Relaxed structures: Ti2VC

In Ti2VC, every Ti atom was replaced by Mo, Hf or Ta. Each began in the structure of Ti2VC, and the atoms and the lattice relaxed within its symmetry.

Ti2VC (P63/mmc), relaxed in WC (GPAW):
{"group": "P6_3/mmc", "cell": {"a": 2.94, "c": 13.868}, "sites": [["C", "2a", 0, 0, 0], ["Ti", "4f", "1/3", "2/3", 0.0879], ["V", "2d", "1/3", "2/3", 0.75]]}

Ti2VC (P63/mmc), relaxed in r2SCAN+D3(BJ) (our DFT code):
{"group": "P6_3/mmc", "cell": {"a": 2.94, "c": 13.927}, "sites": [["C", "2a", 0, 0, 0], ["Ti", "4f", "1/3", "2/3", 0.0875], ["V", "2d", "1/3", "2/3", 0.75]]}

Ti2VC (P63/mmc), relaxed in HSE06 (our DFT code):
{"group": "P6_3/mmc", "cell": {"a": 2.936, "c": 14.052}, "sites": [["C", "2a", 0, 0, 0], ["Ti", "4f", "1/3", "2/3", 0.0862], ["V", "2d", "1/3", "2/3", 0.75]]}

Ti2VC (P63/mmc), relaxed in vdW-DF-cx (SIESTA):
{"group": "P6_3/mmc", "cell": {"a": 2.944, "c": 13.881}, "sites": [["C", "2a", 0, 0, 0], ["Ti", "4f", "1/3", "2/3", 0.0882], ["V", "2d", "1/3", "2/3", 0.75]]}

Mo2VC (P63/mmc), spin-polarized, unstable to distortion according to a learned potential, relaxed in PBEsol (our DFT code):
{"group": "P6_3/mmc", "cell": {"a": 2.963, "c": 13.512}, "sites": [["C", "2a", 0, 0, 0], ["Mo", "4f", "1/3", "2/3", 0.0894], ["V", "2d", "1/3", "2/3", 0.75]]}

Mo2VC (P63/mmc), spin-polarized, unstable to distortion according to a learned potential, relaxed in r2SCAN+D3(BJ) (our DFT code):
{"group": "P6_3/mmc", "cell": {"a": 2.97, "c": 13.594}, "sites": [["C", "2a", 0, 0, 0], ["Mo", "4f", "1/3", "2/3", 0.0893], ["V", "2d", "1/3", "2/3", 0.75]]}

Mo2VC (P63/mmc), spin-polarized, unstable to distortion according to a learned potential, relaxed in HSE06 (our DFT code):
{"group": "P6_3/mmc", "cell": {"a": 2.978, "c": 13.592}, "sites": [["C", "2a", 0, 0, 0], ["Mo", "4f", "1/3", "2/3", 0.0881], ["V", "2d", "1/3", "2/3", 0.75]]}

Hf2VC (P63/mmc), spin-polarized, relaxed in PBEsol (our DFT code):
{"group": "P6_3/mmc", "cell": {"a": 3.15, "c": 14.395}, "sites": [["C", "2a", 0, 0, 0], ["Hf", "4f", "1/3", "2/3", 0.0919], ["V", "2d", "1/3", "2/3", 0.75]]}

Hf2VC (P63/mmc), spin-polarized, relaxed in r2SCAN+D3(BJ) (our DFT code):
{"group": "P6_3/mmc", "cell": {"a": 3.201, "c": 14.261}, "sites": [["C", "2a", 0, 0, 0], ["Hf", "4f", "1/3", "2/3", 0.0925], ["V", "2d", "1/3", "2/3", 0.75]]}

Hf2VC (P63/mmc), spin-polarized, relaxed in HSE06 (our DFT code):
{"group": "P6_3/mmc", "cell": {"a": 3.227, "c": 14.5}, "sites": [["C", "2a", 0, 0, 0], ["Hf", "4f", "1/3", "2/3", 0.0905], ["V", "2d", "1/3", "2/3", 0.75]]}

Ta2VC (P63/mmc), unstable to distortion according to a learned potential, relaxed in WC (GPAW):
{"group": "P6_3/mmc", "cell": {"a": 3.03, "c": 14.062}, "sites": [["C", "2a", 0, 0, 0], ["Ta", "4f", "1/3", "2/3", 0.0923], ["V", "2d", "1/3", "2/3", 0.75]]}

Ta2VC (P63/mmc), unstable to distortion according to a learned potential, relaxed in r2SCAN+D3(BJ) (our DFT code):
{"group": "P6_3/mmc", "cell": {"a": 3.026, "c": 14.051}, "sites": [["C", "2a", 0, 0, 0], ["Ta", "4f", "1/3", "2/3", 0.0928], ["V", "2d", "1/3", "2/3", 0.75]]}

Ta2VC (P63/mmc), unstable to distortion according to a learned potential, relaxed in HSE06 (our DFT code):
{"group": "P6_3/mmc", "cell": {"a": 3.033, "c": 14.087}, "sites": [["C", "2a", 0, 0, 0], ["Ta", "4f", "1/3", "2/3", 0.0925], ["V", "2d", "1/3", "2/3", 0.75]]}

Ta2VC (P63/mmc), unstable to distortion according to a learned potential, relaxed in vdW-DF-cx (SIESTA):
{"group": "P6_3/mmc", "cell": {"a": 3.028, "c": 14.046}, "sites": [["C", "2a", 0, 0, 0], ["Ta", "4f", "1/3", "2/3", 0.0928], ["V", "2d", "1/3", "2/3", 0.75]]}

Mo2VC (P63/mmc), held on the lattice of Ti2VC, spin-polarized, relaxed in r2SCAN (our DFT code):
{"group": "P6_3/mmc", "cell": {"a": 2.957, "c": 14.03}, "sites": [["C", "2a", 0, 0, 0], ["Mo", "4f", "1/3", "2/3", 0.0883], ["V", "2d", "1/3", "2/3", 0.75]]}

Mo2VC (P63/mmc), held on the lattice of Ti2VC, spin-polarized, relaxed in PBEsol (our DFT code):
{"group": "P6_3/mmc", "cell": {"a": 2.932, "c": 13.868}, "sites": [["C", "2a", 0, 0, 0], ["Mo", "4f", "1/3", "2/3", 0.089], ["V", "2d", "1/3", "2/3", 0.75]]}

Mo2VC (P63/mmc), held on the lattice of Ti2VC, spin-polarized, relaxed in r2SCAN+D3(BJ) (our DFT code):
{"group": "P6_3/mmc", "cell": {"a": 2.94, "c": 13.928}, "sites": [["C", "2a", 0, 0, 0], ["Mo", "4f", "1/3", "2/3", 0.089], ["V", "2d", "1/3", "2/3", 0.75]]}

Mo2VC (P63/mmc), held on the lattice of Ti2VC, spin-polarized, relaxed in HSE06 (our DFT code):
{"group": "P6_3/mmc", "cell": {"a": 2.936, "c": 14.052}, "sites": [["C", "2a", 0, 0, 0], ["Mo", "4f", "1/3", "2/3", 0.0879], ["V", "2d", "1/3", "2/3", 0.75]]}
